Computed properties of NbV3S4Se4 (P3m1)

This crystal was modelled from NbMo3S4Se4 (P3m1; itself made from MoS2 by substitution) by replacing Mo by V.

Method
GPAW relaxed the cell in PBE+D3(BJ), with GPAW's PBE PAW data sets, plane waves to 500 eV, Gaussian smearing of 0.1 eV, D3(BJ) dispersion. That geometry also served for LDA (VASP).

Computing times, on virtual CPUs of a shared server
Method | k-points | One run
PBE+D3(BJ) (GPAW) | 12×12×2 | 18 min on 8 CPUs
LDA (VASP) | 12×12×2 | not given
One run is the wall time to compute the 12-atom cell from scratch, at fixed geometry with those k-points, plus any analysis of its bands, orbitals and charges, which differs between methods.

The density of states is a broadened average over interpolated bands, and can be 20% or more from the value at the Fermi level itself. The formation energy's elemental references include the S8 molecule. The spins were started parallel, and another order may lie lower.

Properties
Method | Formation energy (eV/atom) | Spin moment per atom (μB) | Volume per atom (Å³) | Density of states within 0.4 eV of E_F (states/eV per atom)
PBE+D3(BJ) | −0.890 | 0.22 | 18.43 | 0.51
LDA | n/a | 0.16 | n/a | 0.67

It has no band gap in PBE+D3(BJ), and the states at the Fermi level are mainly V d and Nb d.

Structure
Trigonal, P3m1 (No. 156), with a = 3.260 Å, c = 24.020 Å
S 1c (2/3, 1/3, 0.3075), 1b (1/3, 2/3, 0.1911), 1c (2/3, 1/3, 0.4388), 1b (1/3, 2/3, 0.6862)
Se 1b (1/3, 2/3, 0.0641), 1c (2/3, 1/3, 0.8064), 1c (2/3, 1/3, 0.9401), 1b (1/3, 2/3, 0.5591)
Nb 1b (1/3, 2/3, 0.3731)
V 1c (2/3, 1/3, 0.1328), 1c (2/3, 1/3, 0.6277), 1b (1/3, 2/3, 0.8733)